Relaxed structures: IrIn3

In IrIn3, one In atom in 24 (2-fold site) was replaced by Hg or Tl. All runs used one cell of 32 atoms, in which the atoms and the lattice relaxed.

IrIn3 (P42/mnm), relaxed in r2SCAN:
{"group": "P4_2/mnm", "cell": {"a": 7.039, "c": 7.255}, "sites": [["In", "4c", 0, 0.5, 0], ["In", "8j", 0.1499, 0.1499, 0.2433], ["Ir", "4g", 0.1575, 0.8425, 0]]}

IrIn3 (P42/mnm), relaxed in PBEsol:
{"group": "P4_2/mnm", "cell": {"a": 6.998, "c": 7.198}, "sites": [["In", "4c", 0, 0.5, 0], ["In", "8j", 0.1517, 0.1517, 0.2442], ["Ir", "4g", 0.1544, 0.8456, 0]]}

IrIn3 (P42/mnm), relaxed in HSE06:
{"group": "P4_2/mnm", "cell": {"a": 7.026, "c": 7.23}, "sites": [["In", "4c", 0, 0.5, 0], ["In", "8j", 0.1508, 0.1508, 0.2437], ["Ir", "4g", 0.1561, 0.8439, 0]]}

Hg substituting for In (2-fold site) in IrIn3 (P42/mnm), 1 in 24, relaxed in r2SCAN:
{"group": "C2/m", "cell": {"a": 14.106, "b": 14.434, "c": 9.967, "beta": 134.83}, "sites": [["Hg", "2d", 0, 0.5, 0.5], ["In", "2a", 0, 0, 0], ["In", "2b", 0, 0.5, 0], ["In", "2c", 0, 0, 0.5], ["In", "4g", 0, 0.2511, 0], ["In", "4h", 0, 0.2517, 0.5], ["In", "8j", 0.0981, 0.121, 0.8468], ["In", "8j", 0.0993, 0.3814, 0.8456], ["In", "8j", 0.2489, 0.1294, 0.6488], ["In", "8j", 0.25, 0.3715, 0.6513], ["Ir", "4i", 0.2445, 0, 0.1504], ["Ir", "4i", 0.25, 0, 0.8413], ["Ir", "8j", 0.091, 0.2518, 0.3412]]}

Hg substituting for In (2-fold site) in IrIn3 (P42/mnm), 1 in 24, relaxed in PBEsol:
{"group": "C2/m", "cell": {"a": 14.022, "b": 14.323, "c": 9.908, "beta": 134.83}, "sites": [["Hg", "2d", 0, 0.5, 0.5], ["In", "2a", 0, 0, 0], ["In", "2b", 0, 0.5, 0], ["In", "2c", 0, 0, 0.5], ["In", "4g", 0, 0.2511, 0], ["In", "4h", 0, 0.2514, 0.5], ["In", "8j", 0.0968, 0.3809, 0.8431], ["In", "8j", 0.0971, 0.1218, 0.8462], ["In", "8j", 0.249, 0.1289, 0.6508], ["In", "8j", 0.2497, 0.3721, 0.6525], ["Ir", "4i", 0.2451, 0, 0.1482], ["Ir", "4i", 0.2499, 0, 0.8446], ["Ir", "8j", 0.0946, 0.2513, 0.3447]]}

Hg substituting for In (2-fold site) in IrIn3 (P42/mnm), 1 in 24, relaxed in HSE06:
{"group": "C2/m", "cell": {"a": 14.073, "b": 14.393, "c": 9.947, "beta": 134.82}, "sites": [["Hg", "2c", 0, 0, 0.5], ["In", "2a", 0, 0, 0], ["In", "2b", 0, 0.5, 0], ["In", "2d", 0, 0.5, 0.5], ["In", "4g", 0, 0.2489, 0], ["In", "4h", 0, 0.2485, 0.5], ["In", "8j", 0.0972, 0.3788, 0.8462], ["In", "8j", 0.0982, 0.1188, 0.8445], ["In", "8j", 0.249, 0.3708, 0.6498], ["In", "8j", 0.2498, 0.1282, 0.6521], ["Ir", "4i", 0.2445, 0.5, 0.1489], ["Ir", "4i", 0.2499, 0.5, 0.8426], ["Ir", "8j", 0.0927, 0.2484, 0.3429]]}

Tl substituting for In (2-fold site) in IrIn3 (P42/mnm), 1 in 24, relaxed in r2SCAN:
{"group": "C2/m", "cell": {"a": 14.101, "b": 14.498, "c": 9.95, "beta": 134.84}, "sites": [["In", "2a", 0, 0, 0], ["In", "2b", 0, 0.5, 0], ["In", "2d", 0, 0.5, 0.5], ["In", "4g", 0, 0.2487, 0], ["In", "4h", 0, 0.2487, 0.5], ["In", "8j", 0.0983, 0.3783, 0.8472], ["In", "8j", 0.1053, 0.124, 0.8571], ["In", "8j", 0.2471, 0.37, 0.3452], ["In", "8j", 0.2493, 0.372, 0.6476], ["Ir", "4i", 0.2468, 0.5, 0.1535], ["Ir", "4i", 0.2498, 0.5, 0.8412], ["Ir", "8j", 0.0921, 0.2485, 0.3427], ["Tl", "2c", 0, 0, 0.5]]}

Tl substituting for In (2-fold site) in IrIn3 (P42/mnm), 1 in 24, relaxed in PBEsol:
{"group": "C2/m", "cell": {"a": 14.017, "b": 14.382, "c": 9.893, "beta": 134.84}, "sites": [["In", "2a", 0, 0, 0], ["In", "2b", 0, 0.5, 0], ["In", "2c", 0, 0, 0.5], ["In", "4g", 0, 0.2512, 0], ["In", "4h", 0, 0.2512, 0.5], ["In", "8j", 0.0966, 0.1221, 0.8456], ["In", "8j", 0.1028, 0.3759, 0.8543], ["In", "8j", 0.2473, 0.1295, 0.3435], ["In", "8j", 0.2493, 0.1277, 0.6497], ["Ir", "4i", 0.247, 0, 0.1505], ["Ir", "4i", 0.2497, 0, 0.8444], ["Ir", "8j", 0.0954, 0.2513, 0.3459], ["Tl", "2d", 0, 0.5, 0.5]]}

Tl substituting for In (2-fold site) in IrIn3 (P42/mnm), 1 in 24, relaxed in HSE06:
{"group": "C2/m", "cell": {"a": 14.072, "b": 14.448, "c": 9.932, "beta": 134.86}, "sites": [["In", "2a", 0, 0, 0], ["In", "2b", 0, 0.5, 0], ["In", "2c", 0, 0, 0.5], ["In", "4g", 0, 0.251, 0], ["In", "4h", 0, 0.2511, 0.5], ["In", "8j", 0.0978, 0.122, 0.847], ["In", "8j", 0.1034, 0.3762, 0.8549], ["In", "8j", 0.2475, 0.1295, 0.3451], ["In", "8j", 0.2494, 0.128, 0.6492], ["Ir", "4i", 0.2471, 0, 0.1527], ["Ir", "4i", 0.2498, 0, 0.8429], ["Ir", "8j", 0.0937, 0.2513, 0.3442], ["Tl", "2d", 0, 0.5, 0.5]]}
